Relaxed structures: Pd5Ag

In Pd5Ag, every Pd atom was replaced by Ni, Zn or Pt. Each began in the structure of Pd5Ag, and the atoms and the lattice relaxed within its symmetry.

Pd5Ag (P4/mmm), relaxed in vdW-DF3-opt1 (Quantum ESPRESSO):
{"group": "P4/mmm", "cell": {"a": 2.765, "c": 11.825}, "sites": [["Ag", "1d", 0.5, 0.5, 0.5], ["Pd", "1a", 0, 0, 0], ["Pd", "2g", 0, 0, 0.3275], ["Pd", "2h", 0.5, 0.5, 0.1633]]}

Pd5Ag (P4/mmm), relaxed in HISS (our DFT code):
{"group": "P4/mmm", "cell": {"a": 2.719, "c": 12.483}, "sites": [["Ag", "1d", 0.5, 0.5, 0.5], ["Pd", "1a", 0, 0, 0], ["Pd", "2g", 0, 0, 0.3301], ["Pd", "2h", 0.5, 0.5, 0.1655]]}

Pd5Ag (P4/mmm), relaxed in HSE06 (our DFT code):
{"group": "P4/mmm", "cell": {"a": 2.734, "c": 12.333}, "sites": [["Ag", "1d", 0.5, 0.5, 0.5], ["Pd", "1a", 0, 0, 0], ["Pd", "2g", 0, 0, 0.3287], ["Pd", "2h", 0.5, 0.5, 0.1645]]}

Zn5Ag (P4/mmm), relaxed in vdW-DF3-opt1 (Quantum ESPRESSO):
{"group": "P4/mmm", "cell": {"a": 2.732, "c": 11.565}, "sites": [["Ag", "1d", 0.5, 0.5, 0.5], ["Zn", "1a", 0, 0, 0], ["Zn", "2g", 0, 0, 0.3236], ["Zn", "2h", 0.5, 0.5, 0.1631]]}

Zn5Ag (P4/mmm), relaxed in HISS (our DFT code):
{"group": "P4/mmm", "cell": {"a": 2.85, "c": 11.203}, "sites": [["Ag", "1d", 0.5, 0.5, 0.5], ["Zn", "1a", 0, 0, 0], ["Zn", "2g", 0, 0, 0.3238], ["Zn", "2h", 0.5, 0.5, 0.164]]}

Zn5Ag (P4/mmm), relaxed in LDA (SIESTA):
{"group": "P4/mmm", "cell": {"a": 2.68, "c": 11.21}, "sites": [["Ag", "1d", 0.5, 0.5, 0.5], ["Zn", "1a", 0, 0, 0], ["Zn", "2g", 0, 0, 0.3207], ["Zn", "2h", 0.5, 0.5, 0.1606]]}

Ni5Ag (P4/mmm), held on the lattice of Pd5Ag, spin-polarized, relaxed in r2SCAN (our DFT code) (doubtful: a control may not isolate what it is meant to, or may not be quite as described):
{"group": "P4/mmm", "cell": {"a": 2.775, "c": 11.907}, "sites": [["Ag", "1d", 0.5, 0.5, 0.5], ["Ni", "1a", 0, 0, 0], ["Ni", "2g", 0, 0, 0.261], ["Ni", "2h", 0.5, 0.5, 0.1366]]}

Ni5Ag (P4/mmm), held on the lattice of Pd5Ag, spin-polarized, relaxed in PBEsol (our DFT code) (doubtful: a control may not isolate what it is meant to, or may not be quite as described):
{"group": "P4/mmm", "cell": {"a": 2.754, "c": 11.768}, "sites": [["Ag", "1d", 0.5, 0.5, 0.5], ["Ni", "1a", 0, 0, 0], ["Ni", "2g", 0, 0, 0.2741], ["Ni", "2h", 0.5, 0.5, 0.1418]]}

Ni5Ag (P4/mmm), held on the lattice of Pd5Ag, spin-polarized, relaxed in HSE06 (our DFT code) (doubtful):
{"group": "P4/mmm", "cell": {"a": 2.738, "c": 12.306}, "sites": [["Ag", "1d", 0.5, 0.5, 0.5], ["Ni", "1a", 0, 0, 0], ["Ni", "2g", 0, 0, 0.2895], ["Ni", "2h", 0.5, 0.5, 0.1445]]}
